Relaxed structures: W3MoS8

Shear strain was applied to W3MoS8 between [0001] and [11-20]. The strain is the decrease of the right angle between them, in hundredths of a radian. Only the atoms relaxed in the strained cells.

W3MoS8 (P-6m2), +1.2% shear strain between [0001] and [11-20], relaxed in rVV10:
{"group": "C2", "cell": {"a": 3.214, "b": 5.567, "c": 24.939, "beta": 90.69}, "sites": [["Mo", "2b", 0, 0.3328, 0.5], ["S", "4c", 0.0056, 0.6661, 0.5632], ["S", "4c", 0.0057, 0.3338, 0.8132], ["S", "4c", 0.0057, 0.6664, 0.0636], ["S", "4c", 0.0057, 0.3338, 0.3139], ["W", "2a", 0, 0.333, 0], ["W", "4c", 0, 0.6671, 0.2503]]}

W3MoS8 (P-6m2), +2.4% shear strain between [0001] and [11-20], relaxed in rVV10:
{"group": "C2", "cell": {"a": 3.214, "b": 5.567, "c": 24.94, "beta": 91.38}, "sites": [["Mo", "2b", 0, 0.3314, 0.5], ["S", "4c", 0.0112, 0.3349, 0.8132], ["S", "4c", 0.0113, 0.6648, 0.5632], ["S", "4c", 0.0114, 0.6653, 0.0636], ["S", "4c", 0.0116, 0.3349, 0.3139], ["W", "2a", 0, 0.332, 0], ["W", "4c", 0.0002, 0.6683, 0.2503]]}

W3MoS8 (P-6m2), +3.6% shear strain between [0001] and [11-20], relaxed in rVV10:
{"group": "C2", "cell": {"a": 3.215, "b": 5.567, "c": 24.942, "beta": 92.06}, "sites": [["Mo", "2b", 0, 0.3294, 0.5], ["S", "4c", 0.0169, 0.3369, 0.8133], ["S", "4c", 0.0169, 0.6628, 0.5632], ["S", "4c", 0.0171, 0.6634, 0.0636], ["S", "4c", 0.0173, 0.3369, 0.3139], ["W", "2a", 0, 0.3301, 0], ["W", "4c", 0.0002, 0.6702, 0.2503]]}
